Relaxed structures: Ga3Al2Sb5

In Ga3Al2Sb5 at 1.5 GPa, every Ga atom was replaced by B or In. Each began in the structure of Ga3Al2Sb5, and the atoms and the lattice relaxed at 1.5 GPa within its symmetry.

B3Al2Sb5 (R3m), at 1.5 GPa, relaxed in PBE (VASP):
{"group": "R3m", "cell": {"a": 3.942, "c": 49.945}, "sites": [["Al", "3a", 0, 0, 0.0027], ["Al", "3a", 0, 0, 0.1992], ["B", "3a", 0, 0, 0.4038], ["B", "3a", 0, 0, 0.6003], ["B", "3a", 0, 0, 0.7967], ["Sb", "3a", 0, 0, 0.0562], ["Sb", "3a", 0, 0, 0.2528], ["Sb", "3a", 0, 0, 0.4495], ["Sb", "3a", 0, 0, 0.6461], ["Sb", "3a", 0, 0, 0.8426]]}

In3Al2Sb5 (R3m), at 1.5 GPa, relaxed in PBE (VASP):
{"group": "R3m", "cell": {"a": 4.523, "c": 55.437}, "sites": [["Al", "3a", 0, 0, 0.2004], ["Al", "3a", 0, 0, 0.9992], ["In", "3a", 0, 0, 0.3989], ["In", "3a", 0, 0, 0.6002], ["In", "3a", 0, 0, 0.8015], ["Sb", "3a", 0, 0, 0.0473], ["Sb", "3a", 0, 0, 0.2485], ["Sb", "3a", 0, 0, 0.4498], ["Sb", "3a", 0, 0, 0.6514], ["Sb", "3a", 0, 0, 0.8527]]}
